Li8Ca3Co4 (Fm-3m)

The starting structure is that of Ca3Pt4Cd8 (Fm-3m), with Pt replaced by Co, and Cd replaced by Li.

VASP relaxed the atoms and the lattice in PBE, with PBE PAW potentials (Li_sv, Ca_pv, Co), a 520 eV cutoff, Gaussian smearing of 0.1 eV and 4×4×4 k-points along the computed cell's own vectors. The spins are collinear and spin–orbit coupling is left out, so no moment has an orbital part. An atom's moment is the part within a sphere round it, so the atoms' moments needn't add up to the cell's. In a test, such moments on V to Ni lay typically 0.2 to 0.4 μB from measured ordered moments. In a test, a search of spin orders like the one below ended with antiparallel spins for three in four known antiferromagnets, and with parallel ones for seven in eight ferromagnets.

Computing times, on virtual CPUs of a shared server
Method | k-points | Work | Runs | Total CPU time
PBE (VASP) | 4×4×4 | 1 cell of 30 atoms, relaxed | 4 | 6.4 h
A total includes any relaxation, mostly from another method's geometry, and further runs for band edges, spin states, other properties or references, whose cells and meshes can differ.

The PBE formation energy is against the pure elements, each relaxed by the same method, and has no fitted corrections. In a test on known compounds, such values lay typically 0.05 eV per atom from measured enthalpies, and over 0.18 in one case of ten.

The crystal is cubic, Fm-3m (No. 225), with a = 13.013 Å. These and the sites are of the conventional cell, and the computed one has 30 atoms.

Element | Site | Position | Spin moment in PBE (μB)
Li | 32f | 0.1185, 0.1185, 0.3815 | −0.02
Li | 32f | 0.1724, 0.1724, 0.1724 | −0.01
Ca | 24e | 0, 0, 0.2124 | −0.13
Co | 24d | 0, 1/4, 1/4 | 1.50
Co | 4b | 0, 0, 1/2 | 1.39
Co | 4a | 0, 0, 0 | 0.83

Property | Method and value
Net spin moment of the 30-atom cell | PBE gives 8.24 μB
Formation energy | PBE gives 0.303 eV/atom
Volume | PBE gives 18.36 Å³ per atom

In PBE the state given has parallel spins, and no gap or one of under 0.1 eV. Its spins started with sizes of 2.5 μB on Co. The crystal was first relaxed from a start with parallel spins, and two other patterns of signs were then tried at that geometry. The first state is the one given. The nearest other had antiparallel spins that don't cancel, with a net moment of 1.84 μB for this cell, and lay 1 meV per atom of Co above it. So small a difference leaves the true order open. The relaxation kept the symmetry of the atoms and their starting spins. Any distortions of under 0.02 Å were then averaged out.

As the formation energy is positive, the crystal is unstable against its elements in this method.